Computed properties of Hf4MgN2O (P-6m2)

Hf4MgN2O was built from Hf4ZnN2S (P-6m2) by replacing Zn by Mg, then replacing S by O.

How was it computed?
Structure relaxed by r2SCAN in the program VASP. Relaxed separately: the machine-learned potential SevenNet-0 and MS0 (VASP).

Computing times, on virtual CPUs of a shared Intel Xeon server
Method | k-points | One run
r2SCAN (VASP) | 14×14×3 | not given
r2SCAN (GPAW) | 14×14×3 | 3.5 min on 8 CPUs
LAK (VASP) | 14×14×3 | not given
MS0 (VASP) | 14×14×3 | not given
SevenNet-0 | n/a | under 1 s on 1 CPU
One run is the wall time to compute the 8-atom cell from scratch, at fixed geometry with those k-points, plus any analysis of its bands, orbitals and charges, which differs between methods.

MS0 is the first meta-GGA “made simple”. The density of states is a broadened average over interpolated bands, and can be 20% or more from the value at the Fermi level itself.

Where are the atoms?
The crystal is hexagonal, P-6m2 (No. 187), with a = 3.194 Å, c = 12.997 Å. Its sites are N 2h (1/3, 2/3, 0.2940); O 1b (0, 0, 1/2); Mg 1e (2/3, 1/3, 0); Hf 2i (2/3, 1/3, 0.3849), 2g (0, 0, 0.1975).

What does the calculation predict?
Formation energy (eV/atom): r2SCAN gives −1.576, SevenNet-0 gives −1.423, MS0 gives −1.440
Volume per atom (Å³): r2SCAN gives 14.35, SevenNet-0 gives 15.04, MS0 gives 14.25
Density of states at E_F (states/eV per atom): r2SCAN gives 0.28, MS0 gives 0.29

It has no band gap in r2SCAN, and the states at the Fermi level are mainly Hf d.

What is known of its stability?
At 0 K, SevenNet-0 finds it unstable, with imaginary vibration at the zone centre (down to 191i cm⁻¹).